Crystal record: Al6PSb5 (P3m1)

This crystal was modelled from Ga6PSb5 (P3m1; itself made from GaSb by substitution) by replacing Ga by Al.

How was it computed?
We optimised the atoms and lattice with plane-wave r2SCAN in our DFT code, keeping the symmetry. We then ran the hybrid HSE06 (VASP) on the result.

Computing times, on virtual CPUs of a shared AMD EPYC server
Method | k-points | One run
r2SCAN (our DFT code) | 7×7×1 | 38 s on 1 CPU
r2SCAN+SOC (our DFT code) | 7×7×1 | 50 s on 2 CPUs
TASK (VASP) | 7×7×1 | not given
HSE06 (VASP) | 4×4×1 | not given
sX-LDA (VASP) | 4×4×1 | not given
One run is the wall time to compute the 12-atom cell from scratch, at fixed geometry with those k-points, plus any analysis of its bands, orbitals and charges, which differs between methods.

Spin-orbit coupling is left out of the properties listed below, though the crystal holds Sb. The formation energy's elemental references include orthorhombic P. For the thermal conductivity, force constants were fitted to randomly displaced supercells, with k-meshes of their own, for the phonons' Boltzmann equation with three-phonon, four-phonon and isotope scattering. The crystal is perfect, ordered and at its 0 K volume, and conduction and scattering by electrons are left out. With r2SCAN or PBEsol, half of about 90 measured crystals came within a fifth and nine in ten within a factor of 2, not counting the softest and most anharmonic, for which no value is given. A random alloy can conduct several times less than an ordered one, and tens of times less if its masses differ widely. A learned potential lacks long-range dipole forces, and is typically 10 to 25% from DFT.

Where are the atoms?
The crystal is trigonal (P3m1). Its primitive cell in fractional coordinates:
a, b, c = 4.273, 4.273, 21.155 Å; α, β, γ = 90°, 90°, 120°
P 0.3333 0.6667 0.1251
Al 0.6667 0.3333 0.1557
Al 0.3333 0.6667 0.0122
Al 0.6667 0.3333 0.498
Al 0.3333 0.6667 0.327
Al 0.6667 0.3333 0.8402
Al 0.3333 0.6667 0.6692
Sb 0.6667 0.3333 0.2823
Sb 0.6667 0.3333 0.6245
Sb 0.3333 0.6667 0.4534
Sb 0.6667 0.3333 0.9665
Sb 0.3333 0.6667 0.7956

What is known of its stability?
At 0 K, r2SCAN finds no imaginary vibration at the zone centre.

What does the calculation predict?
Property | r2SCAN | HSE06
Band gap (eV) | 0.54 | 0.76
Formation energy (eV/atom) | −0.292 | n/a
Volume per atom (Å³) | 27.88 | n/a
Mean lattice thermal conductivity at 300 K (W/(m K)) | 25.5 | n/a

In r2SCAN the gap is direct; the valence edge is mainly Sb p. TASK in the program VASP disagrees on the band gap, giving 1.33 eV. PBEsol in our DFT code disagrees on the band gap, giving 0.12 eV.